Relaxed structures: Ca4GeSe5

In Ca4GeSe5, one Ge atom in 4 was replaced by Li or Sn. All runs used one cell of 40 atoms, in which the atoms and the lattice relaxed.

Ca4GeSe5 (I4), relaxed in r2SCAN+SOC (our DFT code):
{"group": "I4", "cell": {"a": 9.332, "c": 5.918}, "sites": [["Ca", "8c", 0.1011, 0.6995, 0.0003], ["Ge", "2a", 0, 0, 0.5334], ["Se", "2a", 0, 0, 0.964], ["Se", "8c", 0.0988, 0.7035, 0.5017]]}

Ca4GeSe5 (I4), relaxed in B3LYP (VASP):
{"group": "I4", "cell": {"a": 9.463, "c": 5.998}, "sites": [["Ca", "8c", 0.102, 0.699, 0.0001], ["Ge", "2a", 0, 0, 0.5365], ["Se", "2a", 0, 0, 0.9628], ["Se", "8c", 0.0995, 0.7017, 0.5014]]}

Li substituting for Ge in Ca4GeSe5 (I4), 1 in 4, relaxed in r2SCAN (our DFT code):
{"group": "I4", "cell": {"a": 13.153, "c": 11.801}, "sites": [["Ca", "8c", 0.0989, 0.8001, 0.5009], ["Ca", "8c", 0.099, 0.8001, 0.9977], ["Ca", "8c", 0.0994, 0.2979, 0.7502], ["Ca", "8c", 0.1022, 0.3007, 0.2501], ["Ge", "2a", 0, 0, 0.2496], ["Ge", "4b", 0, 0.5, 0.4842], ["Li", "2a", 0, 0, 0.7516], ["Se", "2a", 0, 0, 0.0195], ["Se", "2a", 0, 0, 0.4783], ["Se", "4b", 0, 0.5, 0.2676], ["Se", "8c", 0.0954, 0.8071, 0.2492], ["Se", "8c", 0.0985, 0.8036, 0.7493], ["Se", "8c", 0.0996, 0.3032, 0.9992], ["Se", "8c", 0.0996, 0.3032, 0.5001]]}

Li substituting for Ge in Ca4GeSe5 (I4), 1 in 4, relaxed in PBEsol (our DFT code):
{"group": "I4", "cell": {"a": 13.006, "c": 11.638}, "sites": [["Ca", "8c", 0.0993, 0.801, 0.5011], ["Ca", "8c", 0.0993, 0.801, 0.9979], ["Ca", "8c", 0.0998, 0.2982, 0.7502], ["Ca", "8c", 0.1022, 0.3005, 0.2502], ["Ge", "2a", 0, 0, 0.2493], ["Ge", "4b", 0, 0.5, 0.4873], ["Li", "2a", 0, 0, 0.7466], ["Se", "2a", 0, 0, 0.016], ["Se", "2a", 0, 0, 0.4845], ["Se", "4b", 0, 0.5, 0.2631], ["Se", "8c", 0.0962, 0.806, 0.2495], ["Se", "8c", 0.0984, 0.305, 0.9995], ["Se", "8c", 0.0985, 0.305, 0.5002], ["Se", "8c", 0.0985, 0.8036, 0.7495]]}

Li substituting for Ge in Ca4GeSe5 (I4), 1 in 4, relaxed in r2SCAN+SOC (our DFT code):
{"group": "I4", "cell": {"a": 13.154, "c": 11.802}, "sites": [["Ca", "8c", 0.0989, 0.8002, 0.5009], ["Ca", "8c", 0.099, 0.8002, 0.9978], ["Ca", "8c", 0.0993, 0.2979, 0.7502], ["Ca", "8c", 0.1022, 0.3006, 0.2502], ["Ge", "2a", 0, 0, 0.2495], ["Ge", "4b", 0, 0.5, 0.484], ["Li", "2a", 0, 0, 0.7505], ["Se", "2a", 0, 0, 0.0192], ["Se", "2a", 0, 0, 0.4791], ["Se", "4b", 0, 0.5, 0.2676], ["Se", "8c", 0.0955, 0.807, 0.2493], ["Se", "8c", 0.0985, 0.8036, 0.7493], ["Se", "8c", 0.0995, 0.3032, 0.9992], ["Se", "8c", 0.0995, 0.3032, 0.5002]]}

Li substituting for Ge in Ca4GeSe5 (I4), 1 in 4, relaxed in HSE06 (VASP):
{"group": "I4", "cell": {"a": 13.154, "c": 11.805}, "sites": [["Ca", "8c", 0.0991, 0.8, 0.5008], ["Ca", "8c", 0.0992, 0.8001, 0.9976], ["Ca", "8c", 0.0994, 0.2981, 0.7502], ["Ca", "8c", 0.1024, 0.3008, 0.2501], ["Ge", "2a", 0, 0, 0.2494], ["Ge", "4b", 0, 0.5, 0.4848], ["Li", "2a", 0, 0, 0.7505], ["Se", "2a", 0, 0, 0.023], ["Se", "2a", 0, 0, 0.4751], ["Se", "4b", 0, 0.5, 0.2681], ["Se", "8c", 0.0948, 0.8085, 0.2492], ["Se", "8c", 0.0982, 0.8044, 0.7492], ["Se", "8c", 0.0993, 0.3036, 0.9991], ["Se", "8c", 0.0993, 0.3036, 0.5001]]}

Sn substituting for Ge in Ca4GeSe5 (I4), 1 in 4, relaxed in r2SCAN (our DFT code):
{"group": "I4", "cell": {"a": 13.237, "c": 11.86}, "sites": [["Ca", "8c", 0.0977, 0.2983, 0.2498], ["Ca", "8c", 0.0998, 0.3001, 0.7498], ["Ca", "8c", 0.0999, 0.7994, 0.4992], ["Ca", "8c", 0.1003, 0.7985, 0], ["Ge", "2a", 0, 0, 0.2359], ["Ge", "4b", 0, 0.5, 0.4831], ["Se", "2a", 0, 0, 0.0183], ["Se", "2a", 0, 0, 0.5091], ["Se", "4b", 0, 0.5, 0.2683], ["Se", "8c", 0.0983, 0.3021, 0.4996], ["Se", "8c", 0.0985, 0.302, 0.9986], ["Se", "8c", 0.0993, 0.8028, 0.2489], ["Se", "8c", 0.1018, 0.7969, 0.7491], ["Sn", "2a", 0, 0, 0.7428]]}

Sn substituting for Ge in Ca4GeSe5 (I4), 1 in 4, relaxed in PBEsol (our DFT code):
{"group": "I4", "cell": {"a": 13.078, "c": 11.697}, "sites": [["Ca", "8c", 0.0974, 0.2989, 0.25], ["Ca", "8c", 0.0999, 0.3007, 0.75], ["Ca", "8c", 0.1003, 0.7998, 0.4993], ["Ca", "8c", 0.1004, 0.7994, 0], ["Ge", "2a", 0, 0, 0.2419], ["Ge", "4b", 0, 0.5, 0.4865], ["Se", "2a", 0, 0, 0.0131], ["Se", "2a", 0, 0, 0.5012], ["Se", "4b", 0, 0.5, 0.2639], ["Se", "8c", 0.0978, 0.3033, 0.4999], ["Se", "8c", 0.0979, 0.3032, 0.999], ["Se", "8c", 0.0991, 0.8042, 0.2492], ["Se", "8c", 0.1018, 0.7973, 0.7493], ["Sn", "2a", 0, 0, 0.7453]]}

Sn substituting for Ge in Ca4GeSe5 (I4), 1 in 4, relaxed in r2SCAN+SOC (our DFT code):
{"group": "I4", "cell": {"a": 13.236, "c": 11.859}, "sites": [["Ca", "8c", 0.0977, 0.2983, 0.2498], ["Ca", "8c", 0.0998, 0.3, 0.7498], ["Ca", "8c", 0.0999, 0.7993, 0.4992], ["Ca", "8c", 0.1002, 0.7985, 0], ["Ge", "2a", 0, 0, 0.236], ["Ge", "4b", 0, 0.5, 0.483], ["Se", "2a", 0, 0, 0.0184], ["Se", "2a", 0, 0, 0.5092], ["Se", "4b", 0, 0.5, 0.2684], ["Se", "8c", 0.0983, 0.3021, 0.4996], ["Se", "8c", 0.0985, 0.302, 0.9986], ["Se", "8c", 0.0993, 0.8028, 0.2489], ["Se", "8c", 0.1018, 0.7969, 0.7491], ["Sn", "2a", 0, 0, 0.7427]]}

Sn substituting for Ge in Ca4GeSe5 (I4), 1 in 4, relaxed in B3LYP (VASP):
{"group": "I4", "cell": {"a": 13.422, "c": 12.02}, "sites": [["Ca", "8c", 0.0979, 0.2977, 0.2499], ["Ca", "8c", 0.0996, 0.7988, 0.4993], ["Ca", "8c", 0.0996, 0.2994, 0.75], ["Ca", "8c", 0.1, 0.7976, 0.0002], ["Ge", "2a", 0, 0, 0.2335], ["Ge", "4b", 0, 0.5, 0.4814], ["Se", "2a", 0, 0, 0.0187], ["Se", "2a", 0, 0, 0.5103], ["Se", "4b", 0, 0.5, 0.269], ["Se", "8c", 0.0988, 0.3008, 0.4998], ["Se", "8c", 0.0991, 0.3008, 0.9987], ["Se", "8c", 0.0996, 0.8014, 0.2489], ["Se", "8c", 0.102, 0.7961, 0.7493], ["Sn", "2a", 0, 0, 0.741]]}

Sn substituting for Ge in Ca4GeSe5 (I4), 1 in 4, relaxed in HSE06 (VASP):
{"group": "I4", "cell": {"a": 13.237, "c": 11.871}, "sites": [["Ca", "8c", 0.0977, 0.2984, 0.2497], ["Ca", "8c", 0.0999, 0.3002, 0.7497], ["Ca", "8c", 0.1001, 0.7995, 0.4991], ["Ca", "8c", 0.1004, 0.7986, 0.9999], ["Ge", "2a", 0, 0, 0.2361], ["Ge", "4b", 0, 0.5, 0.4837], ["Se", "2a", 0, 0, 0.0186], ["Se", "2a", 0, 0, 0.5093], ["Se", "4b", 0, 0.5, 0.269], ["Se", "8c", 0.098, 0.3028, 0.4995], ["Se", "8c", 0.0982, 0.3027, 0.9985], ["Se", "8c", 0.099, 0.8036, 0.2488], ["Se", "8c", 0.1016, 0.7973, 0.749], ["Sn", "2a", 0, 0, 0.7427]]}
